Relaxed structures: Hg2Be2SeTe3

In Hg2Be2SeTe3, every Be atom was replaced by Mg, Mn or Cd. Each began in the structure of Hg2Be2SeTe3, and the atoms and the lattice relaxed within its symmetry.

Hg2Be2SeTe3 (P3m1), relaxed in LAK (VASP):
{"group": "P3m1", "cell": {"a": 4.286, "c": 14.463}, "sites": [["Be", "1a", 0, 0, 0.7622], ["Be", "1c", "2/3", "1/3", 0.9884], ["Hg", "1a", 0, 0, 0.251], ["Hg", "1c", "2/3", "1/3", 0.5132], ["Se", "1a", 0, 0, 0.4345], ["Te", "1a", 0, 0, 0.934], ["Te", "1c", "2/3", "1/3", 0.1575], ["Te", "1c", "2/3", "1/3", 0.7092]]}

Hg2Be2SeTe3 (P3m1), relaxed in PBE0 (VASP):
{"group": "P3m1", "cell": {"a": 4.213, "c": 14.112}, "sites": [["Be", "1a", 0, 0, 0.7613], ["Be", "1c", "2/3", "1/3", 0.9879], ["Hg", "1a", 0, 0, 0.2511], ["Hg", "1c", "2/3", "1/3", 0.5117], ["Se", "1a", 0, 0, 0.4358], ["Te", "1a", 0, 0, 0.9345], ["Te", "1c", "2/3", "1/3", 0.159], ["Te", "1c", "2/3", "1/3", 0.7088]]}

Hg2Mg2SeTe3 (P3m1), relaxed in r2SCAN-L (VASP):
{"group": "P3m1", "cell": {"a": 4.555, "c": 14.841}, "sites": [["Hg", "1a", 0, 0, 0.2576], ["Hg", "1c", "2/3", "1/3", 0.4944], ["Mg", "1a", 0, 0, 0.7485], ["Mg", "1c", "2/3", "1/3", 0.9981], ["Se", "1a", 0, 0, 0.4397], ["Te", "1a", 0, 0, 0.9369], ["Te", "1c", "2/3", "1/3", 0.1863], ["Te", "1c", "2/3", "1/3", 0.6885]]}

Hg2Cd2SeTe3 (P3m1), relaxed in r2SCAN (VASP):
{"group": "P3m1", "cell": {"a": 4.577, "c": 14.993}, "sites": [["Cd", "1a", 0, 0, 0.7471], ["Cd", "1c", "2/3", "1/3", 0.0034], ["Hg", "1a", 0, 0, 0.2595], ["Hg", "1c", "2/3", "1/3", 0.4905], ["Se", "1a", 0, 0, 0.4388], ["Te", "1a", 0, 0, 0.9368], ["Te", "1c", "2/3", "1/3", 0.1929], ["Te", "1c", "2/3", "1/3", 0.6811]]}

Hg2Cd2SeTe3 (P3m1), relaxed in r2SCAN-L (VASP):
{"group": "P3m1", "cell": {"a": 4.603, "c": 15.071}, "sites": [["Cd", "1a", 0, 0, 0.7475], ["Cd", "1c", "2/3", "1/3", 0.0027], ["Hg", "1a", 0, 0, 0.2594], ["Hg", "1c", "2/3", "1/3", 0.4907], ["Se", "1a", 0, 0, 0.4391], ["Te", "1a", 0, 0, 0.9368], ["Te", "1c", "2/3", "1/3", 0.1918], ["Te", "1c", "2/3", "1/3", 0.682]]}

Hg2Cd2SeTe3 (P3m1), relaxed in LAK (VASP):
{"group": "P3m1", "cell": {"a": 4.673, "c": 15.309}, "sites": [["Cd", "1a", 0, 0, 0.7476], ["Cd", "1c", "2/3", "1/3", 0.0033], ["Hg", "1a", 0, 0, 0.2585], ["Hg", "1c", "2/3", "1/3", 0.4915], ["Se", "1a", 0, 0, 0.438], ["Te", "1a", 0, 0, 0.937], ["Te", "1c", "2/3", "1/3", 0.1927], ["Te", "1c", "2/3", "1/3", 0.6813]]}

Hg2Cd2SeTe3 (P3m1), relaxed in PBE0 (VASP):
{"group": "P3m1", "cell": {"a": 4.572, "c": 14.898}, "sites": [["Cd", "1a", 0, 0, 0.747], ["Cd", "1c", "2/3", "1/3", 0.0033], ["Hg", "1a", 0, 0, 0.2578], ["Hg", "1c", "2/3", "1/3", 0.4914], ["Se", "1a", 0, 0, 0.4386], ["Te", "1a", 0, 0, 0.937], ["Te", "1c", "2/3", "1/3", 0.1936], ["Te", "1c", "2/3", "1/3", 0.6813]]}
